Relaxed structures: Al4CO4

The amount of Nb in Al4CO4 was varied, by putting it in place of one Al atom (site 3 of 3) in cells of 54, 36 and 18 atoms. In each cell the atoms and the lattice relaxed.

Al4CO4 (Cmc21), relaxed in MS2 (VASP):
{"group": "Cmc2_1", "cell": {"a": 5.741, "b": 8.522, "c": 9.093}, "sites": [["Al", "4a", 0, 0.0616, 0.9989], ["Al", "4a", 0, 0.3984, 0.9193], ["Al", "8b", 0.2288, 0.3359, 0.2088], ["C", "4a", 0, 0.1952, 0.8244], ["O", "4a", 0, 0.1954, 0.154], ["O", "4a", 0, 0.4416, 0.2988], ["O", "8b", 0.2448, 0.0653, 0.5331]]}

Al4CO4 (Cmc21), relaxed in HISS (our DFT code):
{"group": "Cmc2_1", "cell": {"a": 5.708, "b": 8.518, "c": 9.059}, "sites": [["Al", "4a", 0, 0.0625, 0.9993], ["Al", "4a", 0, 0.3984, 0.919], ["Al", "8b", 0.2289, 0.3366, 0.2089], ["C", "4a", 0, 0.1953, 0.8245], ["O", "4a", 0, 0.1968, 0.1537], ["O", "4a", 0, 0.4426, 0.2982], ["O", "8b", 0.2448, 0.0647, 0.5333]]}

Nb substituting for Al (site 3 of 3) in Al4CO4 (Cmc21), 4.17% Nb, spin-polarized, relaxed in HSE06 (our DFT code):
54
Lattice="0.0065 8.5462 0.0065 -0.0243 0.0068 9.1559 8.6682 -4.2666 -0.0263" pbc="T T T"
Al 2.901 3.743 0.012
Al 2.871 0.867 0.694
Al 5.817 5.084 0.678
Al 0.016 5.155 0.745
C 5.976 -1.7 1.466
C 2.901 2.587 1.607
C 8.612 2.624 1.582
O 2.736 -0.568 1.711
O 5.764 3.774 1.831
O 0.068 3.823 1.881
Nb 4.347 -1.353 2.578
Al 7.435 -1.36 2.636
Al 1.362 2.882 2.693
Al 4.449 2.892 2.672
Al 7.078 2.891 2.661
Al 1.488 7.136 2.691
O 0.026 1.697 3.176
O 5.766 1.717 3.223
O 2.689 5.939 3.242
O 7.192 -0.532 4.238
O 1.405 -0.505 4.269
O 1.48 3.669 4.32
O 4.279 3.746 4.262
O 7.243 3.752 4.255
O 4.389 -0.554 4.458
Al 8.654 -3.713 4.559
Al 5.789 0.56 4.625
Al 2.849 4.811 4.608
Al 2.841 -0.873 5.35
Al -0.012 3.41 5.326
Al 5.76 3.429 5.285
C 8.635 -2.592 6.162
C 5.767 1.708 6.205
C 2.857 5.933 6.214
O 2.848 0.51 6.433
O 8.648 0.512 6.396
O 5.747 4.791 6.383
Al 7.066 -2.879 7.194
Al 1.534 1.415 7.239
Al 4.18 1.407 7.231
Al 7.349 1.433 7.226
Al 4.44 5.675 7.226
Al 1.304 5.656 7.262
O 5.757 -1.672 7.697
O 2.866 2.594 7.766
O 0.01 6.862 7.763
O 4.34 0.539 8.827
O 1.359 0.587 8.834
O 7.203 0.57 8.814
O 4.296 4.828 8.833
O 7.216 4.77 8.769
O 1.461 4.828 8.867
Al 5.8 -0.506 9.07
Al -0.018 8.018 9.16

Nb substituting for Al (site 3 of 3) in Al4CO4 (Cmc21), 4.17% Nb, spin-polarized, relaxed in PBEsol (our DFT code):
54
Lattice="0.0053 8.5453 0.0025 -0.0177 0.0025 9.1779 8.7044 -4.2674 -0.018" pbc="T T T"
Al 2.91 3.747 0.018
Al 0.005 8.018 0.008
Al 2.889 0.871 0.695
Al 5.83 5.085 0.684
Al 0.011 5.158 0.744
C 5.989 -1.699 1.483
C 2.911 2.589 1.611
C 8.653 2.625 1.592
O 2.758 -0.585 1.702
O 5.79 3.761 1.831
O 0.061 3.817 1.881
Nb 4.369 -1.34 2.587
Al 7.456 -1.368 2.655
Al 1.366 2.876 2.695
Al 4.466 2.879 2.677
Al 7.113 2.884 2.671
Al 1.498 7.126 2.693
O 0.025 1.685 3.18
O 5.796 1.707 3.234
O 2.727 5.942 3.248
O 1.417 -0.509 4.276
O 7.228 -0.543 4.265
O 1.491 3.669 4.328
O 4.299 3.732 4.276
O 7.279 3.743 4.271
O 4.414 -0.575 4.47
Al 8.694 -3.721 4.583
Al 5.819 0.548 4.64
Al 2.873 4.803 4.624
Al -0.004 3.403 5.339
Al 5.788 3.419 5.297
Al 2.854 -0.886 5.36
C 8.677 -2.599 6.187
C 5.796 1.7 6.221
C 2.872 5.925 6.23
O 2.864 0.511 6.439
O 8.687 0.511 6.419
O 5.776 4.791 6.396
Al 7.102 -2.878 7.22
Al 4.203 1.41 7.241
Al 7.379 1.435 7.248
Al 4.46 5.676 7.243
Al 1.544 1.415 7.256
Al 1.315 5.656 7.279
O 5.785 -1.667 7.725
O 2.881 2.6 7.779
O 0.014 6.869 7.777
O 4.361 0.543 8.843
O 7.233 0.573 8.846
O 7.25 4.772 8.8
O 1.373 0.588 8.861
O 1.47 4.828 8.892
O 4.316 4.824 8.853
Al 5.82 -0.5 9.108

Nb substituting for Al (site 3 of 3) in Al4CO4 (Cmc21), 4.17% Nb, spin-polarized, relaxed in r2SCAN (our DFT code):
54
Lattice="0.0065 8.5332 0.0082 -0.0238 0.0087 9.1556 8.6752 -4.2601 -0.0267" pbc="T T T"
Al 2.903 3.743 0.014
Al 2.873 0.864 0.697
Al 0.015 5.147 0.75
Al 5.82 5.075 0.684
C 5.983 -1.696 1.465
C 2.904 2.582 1.606
C 8.619 2.621 1.583
O 2.734 -0.576 1.706
O 5.769 3.76 1.829
O 0.068 3.813 1.881
Nb 4.355 -1.357 2.578
Al 7.442 -1.365 2.637
Al 1.366 2.871 2.693
Al 4.452 2.88 2.671
Al 7.085 2.879 2.661
Al 1.487 7.117 2.693
O 0.028 1.682 3.172
O 5.771 1.703 3.22
O 2.687 5.917 3.238
O 7.201 -0.535 4.241
O 1.409 -0.508 4.27
O 1.483 3.657 4.324
O 4.286 3.74 4.261
O 7.249 3.742 4.257
O 4.395 -0.558 4.468
Al 8.662 -3.713 4.561
Al 5.796 0.555 4.63
Al 2.853 4.798 4.612
Al -0.01 3.405 5.331
Al 5.765 3.427 5.289
Al 2.844 -0.871 5.354
C 8.642 -2.588 6.162
C 5.772 1.708 6.206
C 2.858 5.924 6.216
O 2.849 0.516 6.432
O 8.655 0.517 6.395
O 5.752 4.791 6.383
Al 7.072 -2.865 7.193
Al 1.534 1.422 7.238
Al 4.183 1.415 7.229
Al 7.354 1.438 7.224
Al 4.442 5.676 7.226
Al 1.306 5.656 7.262
O 5.761 -1.654 7.69
O 2.868 2.605 7.759
O 0.01 6.866 7.758
O 4.341 0.545 8.826
O 1.362 0.594 8.835
O 7.212 0.575 8.814
O 4.301 4.828 8.834
O 7.221 4.773 8.772
O 1.46 4.827 8.868
Al 5.804 -0.496 9.07
Al 8.656 3.753 9.135

Nb substituting for Al (site 3 of 3) in Al4CO4 (Cmc21), 4.17% Nb, spin-polarized, relaxed in HISS (our DFT code):
54
Lattice="0.006 8.5118 0.01 -0.0286 0.0106 9.1186 8.6328 -4.2499 -0.0321" pbc="T T T"
Al 2.891 3.73 0.013
Al 2.855 0.866 0.694
Al 0.018 5.137 0.746
Al 5.8 5.067 0.676
C 5.958 -1.691 1.45
C 2.889 2.579 1.6
C 8.572 2.613 1.572
O 2.717 -0.554 1.714
O 5.738 3.763 1.825
O 0.072 3.811 1.876
Nb 4.327 -1.363 2.568
Al 7.407 -1.355 2.613
Al 7.046 2.877 2.646
Al 1.359 2.87 2.682
Al 4.428 2.881 2.659
Al 1.474 7.109 2.682
O 0.026 1.691 3.164
O 5.738 1.708 3.207
O 2.663 5.909 3.228
O 7.158 -0.53 4.212
O 4.259 3.732 4.243
O 7.209 3.735 4.235
O 1.395 -0.505 4.254
O 1.471 3.651 4.305
O 4.365 -0.544 4.44
Al 8.615 -3.699 4.536
Al 5.761 0.559 4.609
Al 2.831 4.791 4.592
Al 2.829 -0.865 5.331
Al 8.616 -0.853 5.274
Al 5.732 3.415 5.266
C 8.596 -2.579 6.13
C 5.739 1.703 6.18
C 2.842 5.912 6.188
O 2.833 0.509 6.413
O 8.609 0.512 6.364
O 5.719 4.772 6.357
Al 7.035 -2.863 7.155
Al 1.523 1.415 7.208
Al 4.161 1.404 7.203
Al 7.316 1.431 7.19
Al 1.297 5.638 7.23
Al 4.417 5.657 7.194
O 5.731 -1.66 7.655
O 2.852 2.586 7.737
O 0.008 6.837 7.733
O 7.183 4.755 8.727
O 4.319 0.539 8.794
O 1.349 0.591 8.796
O 7.174 0.572 8.771
O 1.452 4.815 8.83
O 4.276 4.817 8.797
Al 5.777 -0.503 9.026
Al -0.022 7.989 9.125

Nb substituting for Al (site 3 of 3) in Al4CO4 (Cmc21), 6.25% Nb, spin-polarized, relaxed in HSE06 (our DFT code):
36
Lattice="5.7989 0.0074 -0.0259 -0.011 -8.5531 -0.0099 -2.853 4.2625 -9.1821" pbc="T T T"
Al 0.048 -0.55 -9.196
Al 0.033 -3.388 -8.51
Al 2.969 0.788 -8.521
C 3.096 2.548 -7.738
C 0.025 -1.673 -7.574
O -0.064 -4.786 -7.448
O 2.937 -0.524 -7.364
Nb 1.537 2.939 -6.576
Al -1.547 -1.413 -6.491
Al 1.598 -1.38 -6.516
Al -1.276 2.89 -6.498
O 2.909 -2.565 -5.968
O -0.121 1.692 -5.904
O -1.454 -4.778 -4.917
O -1.407 -0.59 -4.877
O 1.424 -0.53 -4.919
O 1.544 -4.849 -4.685
Al 2.929 -3.708 -4.553
Al -0.014 0.523 -4.564
Al 2.899 -0.853 -3.88
Al -0.02 -5.17 -3.824
C -0.022 -6.908 -2.961
C 2.89 -2.573 -2.964
O 2.9 0.522 -2.785
O -0.038 -3.791 -2.737
Al 1.578 -7.139 -1.96
Al 1.307 -2.9 -1.95
Al 4.213 -7.17 -1.948
Al 4.464 -2.869 -1.937
O 2.912 -5.981 -1.406
O 0 -1.69 -1.446
O 1.418 -7.975 -0.365
O 1.464 -3.793 -0.372
O 4.368 -8.02 -0.348
O 4.319 -3.733 -0.339
Al 0.041 -0.519 -0.076

Nb substituting for Al (site 3 of 3) in Al4CO4 (Cmc21), 6.25% Nb, spin-polarized, relaxed in PBEsol (our DFT code):
36
Lattice="5.8208 0.0064 -0.0178 -0.0096 -8.5535 -0.0051 -2.8775 4.2684 -9.2084" pbc="T T T"
Al 0.034 -0.54 -9.21
Al 0.02 -3.38 -8.526
Al 2.958 0.794 -8.537
C 3.077 2.551 -7.738
C 0.018 -1.667 -7.591
O -0.086 -4.802 -7.474
O 2.94 -0.531 -7.385
Nb 1.52 2.963 -6.592
Al -1.555 -1.41 -6.511
Al 1.595 -1.389 -6.532
Al -1.307 2.885 -6.504
O 2.92 -2.567 -5.974
O -0.11 1.7 -5.925
O -1.455 -4.778 -4.916
O -1.414 -0.58 -4.894
O 1.423 -0.539 -4.927
O 1.553 -4.864 -4.693
Al 2.941 -3.712 -4.556
Al -0.01 0.524 -4.573
Al 2.907 -0.856 -3.891
Al -0.02 -5.177 -3.827
C -0.023 -6.913 -2.963
C 2.903 -2.574 -2.967
O 2.904 0.524 -2.792
O -0.032 -3.783 -2.746
Al 1.577 -7.136 -1.956
Al 4.225 -7.167 -1.947
Al 1.318 -2.891 -1.949
Al 4.479 -2.863 -1.936
O 2.918 -5.972 -1.406
O 0 -1.68 -1.441
O 1.418 -7.969 -0.35
O 1.471 -3.784 -0.363
O 4.377 -8.018 -0.342
O 4.334 -3.733 -0.335
Al 0.031 -0.51 -0.06

Nb substituting for Al (site 3 of 3) in Al4CO4 (Cmc21), 6.25% Nb, spin-polarized, relaxed in r2SCAN (our DFT code):
36
Lattice="5.8047 0.0076 -0.0256 -0.0114 -8.54 -0.0089 -2.8562 4.257 -9.184" pbc="T T T"
Al 0.047 -0.542 -9.195
Al 0.032 -3.381 -8.508
Al 2.97 0.787 -8.518
C 3.102 2.551 -7.744
C 0.025 -1.669 -7.575
O -0.067 -4.785 -7.451
O 2.94 -0.528 -7.365
Nb 1.544 2.929 -6.578
Al -1.547 -1.417 -6.493
Al 1.598 -1.385 -6.518
Al -1.278 2.878 -6.497
O 2.911 -2.574 -5.974
O -0.128 1.672 -5.913
O -1.452 -4.775 -4.914
O -1.409 -0.596 -4.875
O 1.425 -0.537 -4.917
O 1.546 -4.847 -4.676
Al -0.014 0.515 -4.563
Al 2.933 -3.706 -4.549
Al 2.901 -0.85 -3.876
Al -0.02 -5.163 -3.819
C -0.023 -6.9 -2.961
C 2.893 -2.568 -2.963
O 2.902 0.528 -2.787
O -0.038 -3.781 -2.736
Al 1.578 -7.118 -1.962
Al 1.309 -2.888 -1.95
Al 4.216 -7.15 -1.95
Al 4.467 -2.857 -1.937
O 0 -1.674 -1.452
O 2.915 -5.956 -1.413
O 1.421 -7.956 -0.364
O 1.463 -3.783 -0.37
O 4.369 -8.001 -0.347
O 4.324 -3.723 -0.338
Al 0.04 -0.509 -0.079

Nb substituting for Al (site 3 of 3) in Al4CO4 (Cmc21), 6.25% Nb, spin-polarized, relaxed in HISS (our DFT code):
36
Lattice="5.7763 0.0064 -0.0311 -0.0096 -8.5157 -0.013 -2.8342 4.2409 -9.1426" pbc="T T T"
Al 0.058 -0.549 -9.161
Al 0.043 -3.373 -8.477
Al 2.971 0.785 -8.49
C 3.102 2.538 -7.718
C 0.03 -1.666 -7.546
O -0.047 -4.756 -7.409
O 2.93 -0.522 -7.336
Al -1.536 -1.413 -6.467
Al 1.595 -1.376 -6.494
Al -1.259 2.876 -6.478
Nb 1.543 2.903 -6.547
O 2.898 -2.563 -5.952
O -0.123 1.677 -5.876
O -1.453 -4.766 -4.901
O -1.4 -0.596 -4.856
O 1.423 -0.528 -4.903
O 1.535 -4.824 -4.667
Al 2.918 -3.693 -4.533
Al -0.015 0.515 -4.542
Al 2.89 -0.851 -3.863
Al -0.02 -5.15 -3.811
C -0.018 -6.88 -2.951
C 2.879 -2.563 -2.956
O 2.894 0.519 -2.775
O -0.042 -3.778 -2.727
Al 1.576 -7.106 -1.961
Al 1.302 -2.888 -1.951
Al 4.203 -7.137 -1.945
Al 4.445 -2.856 -1.936
O 2.907 -5.954 -1.405
O 0.001 -1.682 -1.447
O 1.42 -7.94 -0.373
O 1.459 -3.778 -0.378
O 4.357 -7.982 -0.35
O 4.304 -3.713 -0.342
Al 0.048 -0.518 -0.081

Nb substituting for Al (site 3 of 3) in Al4CO4 (Cmc21), 12.5% Nb, spin-polarized, relaxed in HSE06 (our DFT code):
18
Lattice="2.9237 -4.2622 -0.0442 2.9346 4.2694 -0.0219 -0.1046 0.0234 9.3204" pbc="T T T"
Al 2.964 0.833 0.619
C 3.07 2.569 1.478
O 2.845 -0.511 1.755
Nb 4.423 -1.346 2.637
Al 1.574 -1.325 2.716
O 2.718 -2.511 3.375
O 1.358 -0.455 4.317
O 4.391 -0.578 4.541
Al 2.835 -3.689 4.714
Al 2.811 -0.861 5.402
C 2.807 -2.576 6.326
O 2.8 0.528 6.492
Al 1.501 1.429 7.34
Al 4.154 1.38 7.31
O 2.855 2.581 7.855
O 4.318 0.493 8.898
O 1.358 0.575 8.938
Al 2.883 3.765 9.217

Nb substituting for Al (site 3 of 3) in Al4CO4 (Cmc21), 12.5% Nb, spin-polarized, relaxed in PBEsol (our DFT code):
18
Lattice="2.9353 -4.2634 -0.035 2.9427 4.2681 -0.0168 -0.082 0.0188 9.3346" pbc="T T T"
Al 2.966 0.83 0.626
C 3.07 2.561 1.498
O 2.853 -0.537 1.749
Nb 4.437 -1.332 2.646
Al 1.572 -1.335 2.732
O 2.76 -2.501 3.387
O 1.382 -0.461 4.335
O 4.427 -0.583 4.547
Al 2.872 -3.693 4.728
Al 2.839 -0.87 5.413
C 2.839 -2.583 6.342
O 2.83 0.528 6.502
Al 4.189 1.379 7.33
Al 1.522 1.428 7.354
O 2.882 2.581 7.88
O 4.348 0.488 8.921
O 1.378 0.569 8.958
Al 2.903 3.765 9.253

Nb substituting for Al (site 3 of 3) in Al4CO4 (Cmc21), 12.5% Nb, spin-polarized, relaxed in r2SCAN (our DFT code):
18
Lattice="2.9267 -4.2543 -0.0445 2.9384 4.262 -0.0229 -0.1067 0.0225 9.3244" pbc="T T T"
Al 2.967 0.832 0.623
C 3.079 2.571 1.472
O 2.848 -0.514 1.756
Nb 4.435 -1.355 2.636
Al 1.576 -1.329 2.719
O 2.711 -2.529 3.367
O 1.359 -0.464 4.324
O 4.394 -0.586 4.551
Al 2.836 -3.69 4.72
Al 2.812 -0.859 5.41
C 2.808 -2.574 6.33
O 2.801 0.533 6.493
Al 1.501 1.436 7.34
Al 4.157 1.387 7.311
O 2.857 2.593 7.848
O 4.318 0.498 8.901
O 1.361 0.58 8.94
Al 2.886 3.768 9.217

Nb substituting for Al (site 3 of 3) in Al4CO4 (Cmc21), 12.5% Nb, spin-polarized, relaxed in MS2 (VASP):
18
Lattice="2.9279 -4.2494 -0.0415 2.9368 4.2552 -0.0189 -0.0955 0.0236 9.3187" pbc="T T T"
Al 2.964 0.83 0.619
C 3.077 2.557 1.48
O 2.843 -0.518 1.753
Nb 4.429 -1.336 2.639
Al 1.572 -1.33 2.72
O 2.727 -2.516 3.372
O 1.368 -0.461 4.323
O 4.404 -0.581 4.549
Al 2.852 -3.684 4.72
Al 2.82 -0.859 5.405
C 2.819 -2.57 6.329
O 2.809 0.535 6.488
Al 1.509 1.434 7.339
Al 4.167 1.38 7.312
O 2.867 2.582 7.857
O 4.327 0.489 8.897
O 1.368 0.577 8.937
Al 2.892 3.761 9.226

Nb substituting for Al (site 3 of 3) in Al4CO4 (Cmc21), 12.5% Nb, spin-polarized, relaxed in HISS (our DFT code):
18
Lattice="2.9133 -4.2426 -0.0513 2.9244 4.2499 -0.0242 -0.1194 0.0285 9.2868" pbc="T T T"
Al 2.959 0.835 0.615
C 3.064 2.566 1.461
O 2.837 -0.495 1.754
Nb 4.407 -1.357 2.624
Al 1.57 -1.319 2.694
O 2.693 -2.513 3.354
O 1.336 -0.461 4.296
O 4.36 -0.574 4.524
Al 2.809 -3.674 4.698
Al 2.787 -0.853 5.382
C 2.784 -2.561 6.298
O 2.775 0.531 6.465
Al 1.483 1.432 7.309
Al 4.128 1.381 7.275
O 2.835 2.579 7.816
O 4.292 0.499 8.859
O 1.344 0.584 8.902
Al 2.866 3.755 9.176
